Relaxed structures: Nb2AlC

Films of Nb2AlC with (10-10) faces were cut to different thicknesses. Each has the bulk's composition, and bare surfaces. Indices refer to the conventional cell of the ordered crystal (P63/mmc). The in-plane lattice was held at the bulk's, and all atoms relaxed.

The (10-10) surface of Nb2AlC (P63/mmc), 5.4 Å film, relaxed in PBEsol:
16
Lattice="3.091 0 0 0 13.843 0 0 0 17.4614" pbc="T T F"
Al 0 10.382 5.867
Nb 0 1.978 7.175
Nb 0 4.943 7.175
C 1.545 0.527 7.4
C 1.545 6.394 7.4
Nb 0 7.836 7.846
Nb 0 12.928 7.846
Al 1.545 10.382 8.074
Al 0 3.461 9.387
Nb 1.545 0.915 9.615
Nb 1.545 6.007 9.615
C 0 7.449 10.061
C 0 13.316 10.061
Nb 1.545 8.9 10.286
Nb 1.545 11.865 10.286
Al 1.545 3.461 11.594

The (10-10) surface of Nb2AlC (P63/mmc), 8.0 Å film, relaxed in PBEsol:
24
Lattice="3.091 0 0 0 13.843 0 0 0 20.1382" pbc="T T F"
Al 0 10.382 6.624
Nb 0 1.739 6.81
Nb 0 5.183 6.81
C 1.545 0.36 7.279
C 1.545 6.562 7.279
Nb 0 7.865 8.067
Nb 0 12.899 8.067
Al 0 3.461 8.805
Al 1.545 10.382 8.912
Nb 1.545 1.273 9.354
Nb 1.545 5.648 9.354
C 0 0 10.069
C 0 6.921 10.069
Nb 1.545 8.195 10.785
Nb 1.545 12.569 10.785
Al 1.545 3.461 11.226
Al 0 10.382 11.333
Nb 0 0.944 12.072
Nb 0 5.978 12.072
C 1.545 7.281 12.859
C 1.545 13.483 12.859
Nb 0 8.66 13.329
Nb 0 12.104 13.329
Al 0 3.461 13.515

The (10-10) surface of Nb2AlC (P63/mmc), 10.7 Å film, relaxed in PBEsol:
32
Lattice="3.091 0 0 0 13.843 0 0 0 22.815" pbc="T T F"
Nb 0 1.56 6.727
Nb 0 5.361 6.727
Al 0 10.382 6.747
C 1.545 0.227 7.264
C 1.545 6.695 7.264
Nb 0 7.945 8.144
Nb 0 12.82 8.144
Al 0 3.461 8.595
Al 1.545 10.382 9.099
Nb 1.545 1.276 9.265
Nb 1.545 5.646 9.265
C 0 0.016 10.069
C 0 6.905 10.069
Nb 1.545 8.135 10.904
Nb 1.545 12.629 10.904
Al 1.545 3.461 11.082
Al 0 10.382 11.733
Nb 0 1.214 11.911
Nb 0 5.708 11.911
C 1.545 6.938 12.746
C 1.545 13.827 12.746
Nb 0 8.197 13.55
Nb 0 12.567 13.55
Al 0 3.461 13.716
Al 1.545 10.382 14.22
Nb 1.545 1.023 14.671
Nb 1.545 5.898 14.671
C 0 7.148 15.551
C 0 13.616 15.551
Al 1.545 3.461 16.068
Nb 1.545 8.482 16.088
Nb 1.545 12.283 16.088

The (10-10) surface of Nb2AlC (P63/mmc), 13.4 Å film, relaxed in PBEsol:
40
Lattice="3.091 0 0 0 13.843 0 0 0 25.4918" pbc="T T F"
Nb 0 1.516 6.716
Nb 0 5.405 6.716
Al 0 10.382 6.752
C 1.545 0.195 7.259
C 1.545 6.726 7.259
Nb 0 7.964 8.149
Nb 0 12.801 8.149
Al 0 3.461 8.567
Al 1.545 10.382 9.121
Nb 1.545 1.255 9.258
Nb 1.545 5.667 9.258
C 0 6.937 10.066
C 0 13.828 10.066
Nb 1.545 8.15 10.938
Nb 1.545 12.614 10.938
Al 1.545 3.461 11.05
Al 0 10.382 11.83
Nb 0 1.224 11.875
Nb 0 5.697 11.875
C 1.545 0 12.746
C 1.545 6.921 12.746
Nb 0 8.146 13.616
Nb 0 12.619 13.616
Al 0 3.461 13.662
Al 1.545 10.382 14.442
Nb 1.545 1.229 14.554
Nb 1.545 5.693 14.554
C 0 0.015 15.426
C 0 6.906 15.426
Nb 1.545 8.176 16.234
Nb 1.545 12.588 16.234
Al 1.545 3.461 16.371
Al 0 10.382 16.925
Nb 0 1.042 17.343
Nb 0 5.879 17.343
C 1.545 7.117 18.233
C 1.545 13.648 18.233
Al 0 3.461 18.74
Nb 0 8.438 18.776
Nb 0 12.327 18.776
